Relaxed structures: Hg5STe4

Films of Hg5STe4 with (100) faces were cut to different thicknesses. Each has the bulk's composition, and bare surfaces. Indices refer to the conventional cell of the ordered crystal (Imm2). On the cubic axes of the simpler crystal in which S and Te aren't told apart, (100) is of the type {110}. The in-plane lattice was held at the bulk's, and all atoms relaxed.

The (100) surface of Hg5STe4 (Imm2), 4.5 Å film, relaxed in PBEsol (VASP):
20
Lattice="6.3533 0 0 0 22.6441 0 0 0 15.2654" pbc="T T F"
Te 1.831 2.285 6.025
Te 1.831 20.359 6.025
Te 1.78 6.941 6.256
Te 1.78 15.703 6.256
S 1.842 11.322 6.75
Hg 3.063 0 7.009
Hg 2.927 4.584 7.164
Hg 2.927 18.061 7.164
Hg 2.922 9.166 7.473
Hg 2.922 13.478 7.473
Hg 6.099 2.156 7.793
Hg 6.099 20.488 7.793
Hg 6.103 6.738 8.101
Hg 6.103 15.906 8.101
Hg 6.24 11.322 8.256
S 5.019 0 8.516
Te 4.957 4.381 9.009
Te 4.957 18.263 9.009
Te 5.008 9.037 9.24
Te 5.008 13.607 9.24

The (100) surface of Hg5STe4 (Imm2), 6.8 Å film, relaxed in PBEsol (VASP):
30
Lattice="6.3533 0 0 0 22.6441 0 0 0 17.5308" pbc="T T F"
Te 1.528 6.881 6.247
Te 1.528 15.764 6.247
Te 1.644 2.176 6.292
Te 1.644 20.468 6.292
S 1.625 11.322 6.535
Hg 2.855 4.578 6.962
Hg 2.827 9.192 7
Hg 2.827 13.452 7
Hg 2.855 18.066 6.962
Hg 3.156 0 7.107
S 5.048 0 8.765
Hg 0.324 2.112 8.765
Te 4.971 4.444 8.765
Hg 0.269 6.757 8.765
Te 4.969 9.094 8.765
Hg 0.379 11.322 8.765
Te 4.969 13.55 8.765
Hg 0.269 15.887 8.765
Te 4.971 18.2 8.765
Hg 0.324 20.532 8.765
Hg 3.156 0 10.424
Hg 2.827 9.192 10.531
Hg 2.827 13.452 10.531
Hg 2.855 4.578 10.569
Hg 2.855 18.066 10.569
S 1.625 11.322 10.996
Te 1.644 2.176 11.239
Te 1.644 20.468 11.239
Te 1.528 6.881 11.284
Te 1.528 15.764 11.284

The (100) surface of Hg5STe4 (Imm2), 9.1 Å film, relaxed in PBEsol (VASP):
40
Lattice="6.3533 0 0 0 22.6441 0 0 0 19.7963" pbc="T T F"
Te 1.706 2.186 6.178
Te 1.655 6.93 6.171
Te 1.655 15.714 6.171
Te 1.706 20.458 6.178
S 1.749 11.322 6.614
Hg 2.816 4.58 7.06
Hg 2.816 18.064 7.06
Hg 3.066 0 7.239
Hg 2.88 9.175 7.242
Hg 2.88 13.469 7.242
Hg 6.327 2.083 8.331
Hg 6.327 20.561 8.331
Hg 0.043 6.736 8.416
Hg 0.043 15.908 8.416
Hg 0.153 11.322 8.519
S 4.929 0 8.879
Te 4.87 4.445 8.912
Te 4.87 18.199 8.912
Te 4.933 9.075 9.059
Te 4.933 13.569 9.059
Te 1.756 2.247 10.737
Te 1.756 20.398 10.737
Te 1.694 6.877 10.885
S 1.753 11.322 10.917
Te 1.694 15.767 10.885
Hg 3.329 0 11.277
Hg 3.22 4.586 11.38
Hg 3.22 18.058 11.38
Hg 3.15 9.239 11.466
Hg 3.15 13.405 11.466
Hg 6.057 2.147 12.554
Hg 6.243 11.322 12.557
Hg 6.057 20.497 12.554
Hg 5.992 6.742 12.736
Hg 5.992 15.902 12.736
S 4.925 0 13.183
Te 4.832 4.392 13.625
Te 4.882 9.136 13.618
Te 4.882 13.508 13.618
Te 4.832 18.252 13.625
